Relaxed structures: YInGa2N4

In YInGa2N4, every Ga atom was replaced by B or Al. Each began in the structure of YInGa2N4, and the atoms and the lattice relaxed within its symmetry.

YInAl2N4 (Cm), unstable to distortion according to a learned potential, relaxed in PBE:
{"group": "Cm", "cell": {"a": 10.413, "b": 3.134, "c": 5.705, "beta": 97.65}, "sites": [["Al", "2a", 0.0143, 0.5, 0.542], ["Al", "2a", 0.2529, 0, 0.7629], ["In", "2a", 0.4978, 0.5, 0.9984], ["N", "2a", 0.108, 0, 0.4002], ["N", "2a", 0.1346, 0.5, 0.8364], ["N", "2a", 0.3602, 0, 0.0754], ["N", "2a", 0.3815, 0.5, 0.6201], ["Y", "2a", 0.2508, 0.5, 0.2646]]}

YInAl2N4 (Cm), held on the lattice of YInGa2N4, relaxed in PBE:
{"group": "Cm", "cell": {"a": 10.652, "b": 3.19, "c": 5.814, "beta": 96.06}, "sites": [["Al", "2a", 0.0165, 0.5, 0.5431], ["Al", "2a", 0.2546, 0, 0.7776], ["In", "2a", 0.4962, 0.5, 0.9996], ["N", "2a", 0.1039, 0, 0.3843], ["N", "2a", 0.1358, 0.5, 0.827], ["N", "2a", 0.357, 0, 0.0737], ["N", "2a", 0.384, 0.5, 0.6199], ["Y", "2a", 0.252, 0.5, 0.2749]]}
